Relaxed structures: CuSnBi

Hydrostatic pressure was applied to CuSnBi. The atoms and the lattice relaxed at each pressure.

CuSnBi (P63mc), relaxed in WC (GPAW):
{"group": "P6_3mc", "cell": {"a": 4.303, "c": 8.964}, "sites": [["Bi", "2b", "1/3", "2/3", 0.3595], ["Cu", "2b", "1/3", "2/3", 0.0071], ["Sn", "2a", 0, 0, 0.1085]]}

CuSnBi (P63mc), relaxed in r2SCAN-L (VASP):
{"group": "P6_3mc", "cell": {"a": 4.363, "c": 9.22}, "sites": [["Bi", "2b", "1/3", "2/3", 0.366], ["Cu", "2b", "1/3", "2/3", 0.0061], ["Sn", "2a", 0, 0, 0.103]]}

CuSnBi (P63mc), relaxed in LAK (VASP) (doubtful: it relaxed to a cell whose proportions differ from the given one's by over 8%):
{"group": "P6_3mc", "cell": {"a": 4.448, "c": 10.228}, "sites": [["Bi", "2b", "1/3", "2/3", 0.385], ["Cu", "2b", "1/3", "2/3", 0.9996], ["Sn", "2a", 0, 0, 0.0905]]}

CuSnBi (P63mc), at 1 GPa, relaxed in r2SCAN (our DFT code):
{"group": "P6_3mc", "cell": {"a": 4.317, "c": 9.033}, "sites": [["Bi", "2b", "1/3", "2/3", 0.3628], ["Cu", "2b", "1/3", "2/3", 0.0072], ["Sn", "2a", 0, 0, 0.1051]]}

CuSnBi (P63mc), at 1 GPa, relaxed in PBEsol (our DFT code):
{"group": "P6_3mc", "cell": {"a": 4.275, "c": 8.915}, "sites": [["Bi", "2b", "1/3", "2/3", 0.3587], ["Cu", "2b", "1/3", "2/3", 0.0072], ["Sn", "2a", 0, 0, 0.1092]]}

CuSnBi (P63mc), at 1 GPa, relaxed in WC (GPAW):
{"group": "P6_3mc", "cell": {"a": 4.275, "c": 8.935}, "sites": [["Bi", "2b", "1/3", "2/3", 0.3586], ["Cu", "2b", "1/3", "2/3", 0.0065], ["Sn", "2a", 0, 0, 0.1101]]}

CuSnBi (P63mc), at 1 GPa, relaxed in r2SCAN-L (VASP):
{"group": "P6_3mc", "cell": {"a": 4.333, "c": 9.112}, "sites": [["Bi", "2b", "1/3", "2/3", 0.3631], ["Cu", "2b", "1/3", "2/3", 0.0064], ["Sn", "2a", 0, 0, 0.1057]]}

CuSnBi (P63mc), at 1 GPa, relaxed in LAK (VASP):
{"group": "P6_3mc", "cell": {"a": 4.43, "c": 9.791}, "sites": [["Bi", "2b", "1/3", "2/3", 0.3787], ["Cu", "2b", "1/3", "2/3", 0.0027], ["Sn", "2a", 0, 0, 0.0937]]}

CuSnBi (P63mc), at 1 GPa, relaxed in HSE06 (our DFT code) (doubtful: it relaxed to a cell whose proportions differ from the given one's by over 8%):
{"group": "P6_3mc", "cell": {"a": 4.491, "c": 8.362}, "sites": [["Bi", "2b", "1/3", "2/3", 0.3639], ["Cu", "2b", "1/3", "2/3", 0.0078], ["Sn", "2a", 0, 0, 0.1034]]}

CuSnBi (P63mc), at 2 GPa, relaxed in r2SCAN (our DFT code):
{"group": "P6_3mc", "cell": {"a": 4.293, "c": 8.98}, "sites": [["Bi", "2b", "1/3", "2/3", 0.3613], ["Cu", "2b", "1/3", "2/3", 0.0071], ["Sn", "2a", 0, 0, 0.1068]]}

CuSnBi (P63mc), at 2 GPa, relaxed in PBEsol (our DFT code):
{"group": "P6_3mc", "cell": {"a": 4.249, "c": 8.891}, "sites": [["Bi", "2b", "1/3", "2/3", 0.3579], ["Cu", "2b", "1/3", "2/3", 0.0066], ["Sn", "2a", 0, 0, 0.1106]]}

CuSnBi (P63mc), at 2 GPa, relaxed in WC (GPAW):
{"group": "P6_3mc", "cell": {"a": 4.247, "c": 8.917}, "sites": [["Bi", "2b", "1/3", "2/3", 0.3577], ["Cu", "2b", "1/3", "2/3", 0.0058], ["Sn", "2a", 0, 0, 0.1115]]}

CuSnBi (P63mc), at 2 GPa, relaxed in r2SCAN-L (VASP):
{"group": "P6_3mc", "cell": {"a": 4.307, "c": 9.038}, "sites": [["Bi", "2b", "1/3", "2/3", 0.3612], ["Cu", "2b", "1/3", "2/3", 0.0066], ["Sn", "2a", 0, 0, 0.1074]]}

CuSnBi (P63mc), at 2 GPa, relaxed in LAK (VASP):
{"group": "P6_3mc", "cell": {"a": 4.407, "c": 9.585}, "sites": [["Bi", "2b", "1/3", "2/3", 0.3756], ["Cu", "2b", "1/3", "2/3", 0.0035], ["Sn", "2a", 0, 0, 0.0961]]}

CuSnBi (P63mc), at 2 GPa, relaxed in HSE06 (our DFT code) (doubtful: it relaxed to a cell whose proportions differ from the given one's by over 8%):
{"group": "P6_3mc", "cell": {"a": 4.469, "c": 8.307}, "sites": [["Bi", "2b", "1/3", "2/3", 0.3633], ["Cu", "2b", "1/3", "2/3", 0.007], ["Sn", "2a", 0, 0, 0.1048]]}

CuSnBi (P63mc), at 4 GPa, relaxed in r2SCAN (our DFT code) (doubtful: two programs disagree under PBEsol):
{"group": "P6_3mc", "cell": {"a": 4.238, "c": 8.93}, "sites": [["Bi", "2b", "1/3", "2/3", 0.3587], ["Cu", "2b", "1/3", "2/3", 0.0061], ["Sn", "2a", 0, 0, 0.1103]]}

CuSnBi (P63mc), at 4 GPa, relaxed in PBEsol (our DFT code) (doubtful: two programs disagree under PBEsol):
{"group": "P6_3mc", "cell": {"a": 4.197, "c": 8.864}, "sites": [["Bi", "2b", "1/3", "2/3", 0.3565], ["Cu", "2b", "1/3", "2/3", 0.0055], ["Sn", "2a", 0, 0, 0.1131]]}

CuSnBi (P63mc), at 4 GPa, relaxed in WC (GPAW):
{"group": "P6_3mc", "cell": {"a": 4.193, "c": 8.902}, "sites": [["Bi", "2b", "1/3", "2/3", 0.3562], ["Cu", "2b", "1/3", "2/3", 0.0048], ["Sn", "2a", 0, 0, 0.1142]]}

CuSnBi (P63mc), at 4 GPa, relaxed in r2SCAN-L (VASP):
{"group": "P6_3mc", "cell": {"a": 4.251, "c": 8.972}, "sites": [["Bi", "2b", "1/3", "2/3", 0.3588], ["Cu", "2b", "1/3", "2/3", 0.0052], ["Sn", "2a", 0, 0, 0.1111]]}

CuSnBi (P63mc), at 4 GPa, relaxed in LAK (VASP):
{"group": "P6_3mc", "cell": {"a": 4.377, "c": 9.2}, "sites": [["Bi", "2b", "1/3", "2/3", 0.369], ["Cu", "2b", "1/3", "2/3", 0.0069], ["Sn", "2a", 0, 0, 0.0993]]}

CuSnBi (P63mc), at 4 GPa, relaxed in HSE06 (our DFT code) (doubtful: it relaxed to a cell whose proportions differ from the given one's by over 8%):
{"group": "P6_3mc", "cell": {"a": 4.431, "c": 8.212}, "sites": [["Bi", "2b", "1/3", "2/3", 0.3623], ["Cu", "2b", "1/3", "2/3", 0.0056], ["Sn", "2a", 0, 0, 0.1071]]}
